Cubic AgCuAuSn from first principles

AgCuAuSn was built from AgCuNiSn (F-43m; itself made from Cu3Sn by substitution) by replacing Ni by Au.

Method
PBEsol: plane-wave DFT (GPAW), gave the structure
MACE-MPA-0: machine-learned potential, relaxed for itself
LDA: plane-wave DFT (VASP), relaxed for itself

Computing times, on virtual CPUs of a shared server
Method | k-points | One run
PBEsol (GPAW) | 10×10×10 | 95 s on 2 CPUs
LDA (VASP) | 10×10×10 | not given
r2SCAN (VASP) | 10×10×10 | not given
MACE-MPA-0 | n/a | under 1 s on 1 CPU
One run is the wall time to compute the 4-atom cell from scratch, at fixed geometry with those k-points, plus any analysis of its bands, orbitals and charges, which differs between methods.

A machine-learned potential finds that this structure, once disturbed, distorts and gains at least 57 meV per atom. The density of states is a broadened average over interpolated bands, and can be 20% or more from the value at the Fermi level itself. The orbitals' densities at the program's own Fermi level add up to more than the PBEsol density of states. Two such values in three are over 10% too low, and some by half. The Fermi velocity is from interpolated bands, which at times puts it 10 to 20% too low.

Structure
Cubic, F-43m (No. 216), with a = 6.493 Å
Au 4d (1/4, 1/4, 3/4)
Cu 4b (0, 0, 1/2)
Ag 4c (1/4, 1/4, 1/4)
Sn 4a (0, 0, 0)

Stability
At 0 K, MACE-MPA-0 finds it unstable against strain.

Properties
Property | PBEsol | MACE-MPA-0 | LDA
Formation energy (eV/atom) | 0.010 | 0.037 | 0.037
Volume per atom (Å³) | 17.11 | 18.03 | 16.59
Density of states at E_F (states/eV per atom) | 0.23 | n/a | 0.22
Mean Fermi velocity (10⁵ m/s) | 11.0 | n/a | 11.2

It has no band gap in PBEsol.